BaNiPdAs2 (P21/m)

BaNiPdAs2 was modelled from BaNi2As2 (C2/m) by making a 1 + 1 superlattice of Ni and Pd (100) planes (on the ordered crystal's own axes).

How was it computed?
We optimised the atoms and lattice with plane-wave PBEsol in VASP, keeping the symmetry. For comparison we relaxed it with the machine-learned potential PET-OMat-S.

Computing times, on virtual CPUs of a shared server
Method | k-points | One run
PBEsol (VASP) | 8×8×3 | not given
r2SCAN (GPAW) | 8×8×3 | 17 min on 8 CPUs
PET-OMat-S | n/a | under 1 s on 1 CPU
One run is the wall time to compute the 10-atom cell from scratch, at fixed geometry with those k-points, plus any analysis of its bands, orbitals and charges, which differs between methods.

The density of states is a broadened average over interpolated bands, and can be 20% or more from the value at the Fermi level itself. The properties listed below are for a state with no moment on Ni.

Where are the atoms?
The crystal is monoclinic (P21/m). Its primitive cell in extended XYZ format, in Å:
10
Lattice="0 -4.2204 0 -4.2726 0 0.0175 -0.0963 0 -11.3714" pbc="T T T"
Pd -0.092 -2.11 -8.534
Pd -2.189 0 -8.515
Ni -2.397 0 -2.795
Ni -4.06 -2.11 -2.865
As -4.324 0 -7.195
As -1.969 -2.11 -1.849
As -2.23 -2.11 -9.836
As -0.216 0 -3.828
Ba -4.261 0 -0.071
Ba -2.196 -2.11 -5.588

What does the calculation predict?
Property | PBEsol | PET-OMat-S
Formation energy (eV/atom) | −0.708 | −0.681
Volume per atom (Å³) | 20.51 | 21.78
Bulk modulus (GPa) | n/a | 51
Density of states within 0.4 eV of E_F (states/eV per atom) | 0.66 | n/a

It has no band gap in PBEsol.

What is known of its stability?
At 0 K, PET-OMat-S finds no imaginary vibration in a supercell of 40 atoms.